Relaxed structures: UReB3

In UReB3, one U atom in 6 was replaced by Sr or Hf. All runs used one cell of 30 atoms, in which the atoms and the lattice relaxed.

UReB3 (P63/mmc), relaxed in LDA (our DFT code):
{"group": "P6_3/mmc", "cell": {"a": 5.012, "c": 5.029}, "sites": [["B", "6h", 0.2197, 0.4393, 0.25], ["Re", "2a", 0, 0, 0], ["U", "2d", "1/3", "2/3", 0.75]]}

UReB3 (P63/mmc), relaxed in SCAN+rVV10 (VASP):
{"group": "P6_3/mmc", "cell": {"a": 5.028, "c": 5.053}, "sites": [["B", "6h", 0.2198, 0.4395, 0.75], ["Re", "2a", 0, 0, 0], ["U", "2c", "1/3", "2/3", 0.25]]}

UReB3 (P63/mmc), relaxed in HSE06 (our DFT code):
{"group": "P6_3/mmc", "cell": {"a": 5.039, "c": 5.045}, "sites": [["B", "6h", 0.2198, 0.4397, 0.25], ["Re", "2a", 0, 0, 0], ["U", "2d", "1/3", "2/3", 0.75]]}

UReB3 (P63/mmc), relaxed in HISS (our DFT code):
{"group": "P6_3/mmc", "cell": {"a": 5.057, "c": 5.014}, "sites": [["B", "6h", 0.2204, 0.4408, 0.25], ["Re", "2a", 0, 0, 0], ["U", "2d", "1/3", "2/3", 0.75]]}

Sr substituting for U in UReB3 (P63/mmc), 1 in 6, relaxed in r2SCAN (our DFT code):
{"group": "R32", "cell": {"a": 8.824, "c": 15.311}, "sites": [["B", "9d", 0, 0.8862, 0], ["B", "9e", 0, 0.449, 0.5], ["B", "18f", 0, 0.886, 0.6704], ["B", "18f", 0.007, 0.4484, 0.8334], ["Re", "18f", 0.0002, 0.668, 0.0835], ["Sr", "3b", 0, 0, 0.5], ["U", "6c", 0, 0, 0.1648], ["U", "9d", 0, 0.3349, 0]]}

Sr substituting for U in UReB3 (P63/mmc), 1 in 6, relaxed in PBEsol (our DFT code):
{"group": "R32", "cell": {"a": 8.777, "c": 15.2}, "sites": [["B", "9d", 0, 0.449, 0], ["B", "9e", 0, 0.8857, 0.5], ["B", "18f", 0.0001, 0.8855, 0.1704], ["B", "18f", 0.0064, 0.4492, 0.3335], ["Re", "18f", 0.0005, 0.6681, 0.5835], ["Sr", "3a", 0, 0, 0], ["U", "6c", 0, 0, 0.335], ["U", "9e", 0, 0.3348, 0.5]]}

Sr substituting for U in UReB3 (P63/mmc), 1 in 6, relaxed in LDA (our DFT code):
{"group": "R32", "cell": {"a": 8.726, "c": 15.123}, "sites": [["B", "9d", 0, 0.4486, 0], ["B", "9e", 0, 0.8861, 0.5], ["B", "18f", 0.0001, 0.8859, 0.1704], ["B", "18f", 0.0063, 0.4488, 0.3335], ["Re", "18f", 0.0005, 0.6681, 0.5835], ["Sr", "3a", 0, 0, 0], ["U", "6c", 0, 0, 0.335], ["U", "9e", 0, 0.3348, 0.5]]}

Sr substituting for U in UReB3 (P63/mmc), 1 in 6, relaxed in SCAN+rVV10 (VASP):
{"group": "R32", "cell": {"a": 8.771, "c": 15.179}, "sites": [["B", "9d", 0, 0.4492, 0], ["B", "9e", 0, 0.8863, 0.5], ["B", "18f", 0, 0.8859, 0.8294], ["B", "18f", 0.0073, 0.4483, 0.3336], ["Re", "18f", 0.0003, 0.6681, 0.5835], ["Sr", "3a", 0, 0, 0], ["U", "6c", 0, 0, 0.3353], ["U", "9e", 0, 0.3349, 0.5]]}

Sr substituting for U in UReB3 (P63/mmc), 1 in 6, relaxed in HSE06 (our DFT code):
{"group": "R32", "cell": {"a": 8.778, "c": 15.173}, "sites": [["B", "9d", 0, 0.886, 0], ["B", "9e", 0, 0.4491, 0.5], ["B", "18f", 0.0002, 0.8857, 0.33], ["B", "18f", 0.0068, 0.4482, 0.8334], ["Re", "18f", 0, 0.6678, 0.9166], ["Sr", "3b", 0, 0, 0.5], ["U", "6c", 0, 0, 0.1649], ["U", "9d", 0, 0.3345, 0]]}

Sr substituting for U in UReB3 (P63/mmc), 1 in 6, relaxed in HISS (our DFT code):
{"group": "R32", "cell": {"a": 8.752, "c": 15.129}, "sites": [["B", "9d", 0, 0.4492, 0], ["B", "9e", 0, 0.886, 0.5], ["B", "18f", 0.0002, 0.8858, 0.8303], ["B", "18f", 0.007, 0.448, 0.3333], ["Re", "18f", 0.0003, 0.668, 0.4167], ["Sr", "3a", 0, 0, 0], ["U", "6c", 0, 0, 0.3351], ["U", "9e", 0, 0.3345, 0.5]]}

Hf substituting for U in UReB3 (P63/mmc), 1 in 6, relaxed in r2SCAN (our DFT code):
{"group": "R32", "cell": {"a": 8.744, "c": 15.226}, "sites": [["B", "9d", 0, 0.4441, 0], ["B", "9e", 0, 0.8863, 0.5], ["B", "18f", 0.0002, 0.8866, 0.1661], ["B", "18f", 0.0036, 0.45, 0.6669], ["Hf", "3a", 0, 0, 0], ["Re", "18f", 0.0003, 0.6678, 0.4164], ["U", "6c", 0, 0, 0.3338], ["U", "9e", 0, 0.3347, 0.5]]}

Hf substituting for U in UReB3 (P63/mmc), 1 in 6, relaxed in PBEsol (our DFT code):
{"group": "R32", "cell": {"a": 8.706, "c": 15.113}, "sites": [["B", "9d", 0, 0.8858, 0], ["B", "9e", 0, 0.4446, 0.5], ["B", "18f", 0.0003, 0.8861, 0.6663], ["B", "18f", 0.0033, 0.4504, 0.1668], ["Hf", "3b", 0, 0, 0.5], ["Re", "18f", 0.0002, 0.6677, 0.9164], ["U", "6c", 0, 0, 0.1664], ["U", "9d", 0, 0.3346, 0]]}

Hf substituting for U in UReB3 (P63/mmc), 1 in 6, relaxed in LDA (our DFT code):
{"group": "R32", "cell": {"a": 8.656, "c": 15.034}, "sites": [["B", "9d", 0, 0.4441, 0], ["B", "9e", 0, 0.8862, 0.5], ["B", "18f", 0.0003, 0.8865, 0.1662], ["B", "18f", 0.0036, 0.4503, 0.6668], ["Hf", "3a", 0, 0, 0], ["Re", "18f", 0.0002, 0.6677, 0.4164], ["U", "6c", 0, 0, 0.3336], ["U", "9e", 0, 0.3346, 0.5]]}

Hf substituting for U in UReB3 (P63/mmc), 1 in 6, relaxed in SCAN+rVV10 (VASP):
{"group": "R32", "cell": {"a": 8.687, "c": 15.102}, "sites": [["B", "9d", 0, 0.8862, 0], ["B", "9e", 0, 0.4441, 0.5], ["B", "18f", 0.0002, 0.8865, 0.6663], ["B", "18f", 0.0033, 0.4497, 0.1668], ["Hf", "3b", 0, 0, 0.5], ["Re", "18f", 0.0002, 0.6678, 0.9163], ["U", "6c", 0, 0, 0.1661], ["U", "9d", 0, 0.3348, 0]]}

Hf substituting for U in UReB3 (P63/mmc), 1 in 6, relaxed in HSE06 (our DFT code):
{"group": "R32", "cell": {"a": 8.702, "c": 15.098}, "sites": [["B", "9d", 0, 0.4447, 0], ["B", "9e", 0, 0.8862, 0.5], ["B", "18f", 0, 0.8862, 0.1665], ["B", "18f", 0.0031, 0.4494, 0.6671], ["Hf", "3a", 0, 0, 0], ["Re", "18f", 0.0005, 0.6679, 0.4164], ["U", "6c", 0, 0, 0.3337], ["U", "9e", 0, 0.3347, 0.5]]}

Hf substituting for U in UReB3 (P63/mmc), 1 in 6, relaxed in HISS (our DFT code):
{"group": "R32", "cell": {"a": 8.715, "c": 15.011}, "sites": [["B", "9d", 0, 0.8868, 0], ["B", "9e", 0, 0.4442, 0.5], ["B", "18f", 0.0001, 0.8866, 0.3342], ["B", "18f", 0.0039, 0.4492, 0.1674], ["Hf", "3b", 0, 0, 0.5], ["Re", "18f", 0.0002, 0.6656, 0.583], ["U", "6c", 0, 0, 0.1665], ["U", "9d", 0, 0.3348, 0]]}
